Relaxed structures: Al3B2As5

In Al3B2As5, every Al atom was replaced by Ga or In. Each began in the structure of Al3B2As5, and the atoms and the lattice relaxed within its symmetry.

Al3B2As5 (I-4m2), relaxed in r2SCAN (our DFT code):
{"group": "I-4m2", "cell": {"a": 3.727, "c": 27.322}, "sites": [["Al", "2b", 0, 0, 0.5], ["Al", "4e", 0, 0, 0.1105], ["As", "2d", 0, 0.5, 0.75], ["As", "4f", 0, 0.5, 0.1666], ["As", "4f", 0, 0.5, 0.5553], ["B", "4e", 0, 0, 0.2916]]}

Al3B2As5 (I-4m2), relaxed in PBEsol (our DFT code):
{"group": "I-4m2", "cell": {"a": 3.712, "c": 27.326}, "sites": [["Al", "2b", 0, 0, 0.5], ["Al", "4e", 0, 0, 0.111], ["As", "2d", 0, 0.5, 0.75], ["As", "4f", 0, 0.5, 0.1676], ["As", "4f", 0, 0.5, 0.5556], ["B", "4e", 0, 0, 0.2912]]}

Al3B2As5 (I-4m2), relaxed in BLYP (VASP):
{"group": "I-4m2", "cell": {"a": 3.817, "c": 27.824}, "sites": [["Al", "2b", 0, 0, 0.5], ["Al", "4e", 0, 0, 0.1101], ["As", "2d", 0, 0.5, 0.75], ["As", "4f", 0, 0.5, 0.1659], ["As", "4f", 0, 0.5, 0.5551], ["B", "4e", 0, 0, 0.292]]}

Al3B2As5 (I-4m2), relaxed in r2SCAN+rVV10 (our DFT code):
{"group": "I-4m2", "cell": {"a": 3.717, "c": 27.276}, "sites": [["Al", "2b", 0, 0, 0.5], ["Al", "4e", 0, 0, 0.1105], ["As", "2d", 0, 0.5, 0.75], ["As", "4f", 0, 0.5, 0.1667], ["As", "4f", 0, 0.5, 0.5553], ["B", "4e", 0, 0, 0.2915]]}

Ga3B2As5 (I-4m2), relaxed in r2SCAN (our DFT code):
{"group": "I-4m2", "cell": {"a": 3.728, "c": 27.129}, "sites": [["As", "2d", 0, 0.5, 0.75], ["As", "4f", 0, 0.5, 0.1662], ["As", "4f", 0, 0.5, 0.5552], ["B", "4e", 0, 0, 0.292], ["Ga", "2b", 0, 0, 0.5], ["Ga", "4e", 0, 0, 0.1103]]}

Ga3B2As5 (I-4m2), relaxed in PBEsol (our DFT code):
{"group": "I-4m2", "cell": {"a": 3.714, "c": 27.082}, "sites": [["As", "2d", 0, 0.5, 0.75], ["As", "4f", 0, 0.5, 0.167], ["As", "4f", 0, 0.5, 0.5555], ["B", "4e", 0, 0, 0.2916], ["Ga", "2b", 0, 0, 0.5], ["Ga", "4e", 0, 0, 0.1108]]}

Ga3B2As5 (I-4m2), relaxed in BLYP (VASP):
{"group": "I-4m2", "cell": {"a": 3.834, "c": 27.937}, "sites": [["As", "2d", 0, 0.5, 0.75], ["As", "4f", 0, 0.5, 0.1666], ["As", "4f", 0, 0.5, 0.5554], ["B", "4e", 0, 0, 0.2918], ["Ga", "2b", 0, 0, 0.5], ["Ga", "4e", 0, 0, 0.1106]]}

Ga3B2As5 (I-4m2), relaxed in r2SCAN+rVV10 (our DFT code):
{"group": "I-4m2", "cell": {"a": 3.716, "c": 27.057}, "sites": [["As", "2d", 0, 0.5, 0.75], ["As", "4f", 0, 0.5, 0.1662], ["As", "4f", 0, 0.5, 0.5553], ["B", "4e", 0, 0, 0.292], ["Ga", "2b", 0, 0, 0.5], ["Ga", "4e", 0, 0, 0.1103]]}

In3B2As5 (I-4m2), relaxed in PBEsol (our DFT code):
{"group": "I-4m2", "cell": {"a": 3.846, "c": 29.106}, "sites": [["As", "2d", 0, 0.5, 0.75], ["As", "4f", 0, 0.5, 0.1757], ["As", "4f", 0, 0.5, 0.5583], ["B", "4e", 0, 0, 0.2874], ["In", "2b", 0, 0, 0.5], ["In", "4e", 0, 0, 0.1163]]}

In3B2As5 (I-4m2), relaxed in BLYP (VASP):
{"group": "I-4m2", "cell": {"a": 3.985, "c": 30.1}, "sites": [["As", "2d", 0, 0.5, 0.75], ["As", "4f", 0, 0.5, 0.1743], ["As", "4f", 0, 0.5, 0.5579], ["B", "4e", 0, 0, 0.2881], ["In", "2b", 0, 0, 0.5], ["In", "4e", 0, 0, 0.1154]]}

In3B2As5 (I-4m2), relaxed in r2SCAN+rVV10 (our DFT code):
{"group": "I-4m2", "cell": {"a": 3.851, "c": 29.169}, "sites": [["As", "2d", 0, 0.5, 0.75], ["As", "4f", 0, 0.5, 0.1747], ["As", "4f", 0, 0.5, 0.5579], ["B", "4e", 0, 0, 0.2879], ["In", "2b", 0, 0, 0.5], ["In", "4e", 0, 0, 0.1156]]}

Ga3B2As5 (I-4m2), held on the lattice of Al3B2As5, relaxed in r2SCAN (our DFT code):
{"group": "I-4m2", "cell": {"a": 3.728, "c": 27.311}, "sites": [["As", "2c", 0, 0.5, 0.25], ["As", "4f", 0, 0.5, 0.0552], ["As", "4f", 0, 0.5, 0.6662], ["B", "4e", 0, 0, 0.208], ["Ga", "2a", 0, 0, 0], ["Ga", "4e", 0, 0, 0.3897]]}

Ga3B2As5 (I-4m2), held on the lattice of Al3B2As5, relaxed in PBEsol (our DFT code):
{"group": "I-4m2", "cell": {"a": 3.713, "c": 27.31}, "sites": [["As", "2c", 0, 0.5, 0.25], ["As", "4f", 0, 0.5, 0.0555], ["As", "4f", 0, 0.5, 0.667], ["B", "4e", 0, 0, 0.2083], ["Ga", "2a", 0, 0, 0], ["Ga", "4e", 0, 0, 0.3892]]}

Ga3B2As5 (I-4m2), held on the lattice of Al3B2As5, relaxed in BLYP (VASP):
{"group": "I-4m2", "cell": {"a": 3.818, "c": 27.807}, "sites": [["As", "2c", 0, 0.5, 0.25], ["As", "4f", 0, 0.5, 0.0554], ["As", "4f", 0, 0.5, 0.6666], ["B", "4e", 0, 0, 0.2082], ["Ga", "2a", 0, 0, 0], ["Ga", "4e", 0, 0, 0.3894]]}

Ga3B2As5 (I-4m2), held on the lattice of Al3B2As5, relaxed in r2SCAN+rVV10 (our DFT code):
{"group": "I-4m2", "cell": {"a": 3.718, "c": 27.265}, "sites": [["As", "2d", 0, 0.5, 0.75], ["As", "4f", 0, 0.5, 0.1662], ["As", "4f", 0, 0.5, 0.5553], ["B", "4e", 0, 0, 0.292], ["Ga", "2b", 0, 0, 0.5], ["Ga", "4e", 0, 0, 0.1103]]}
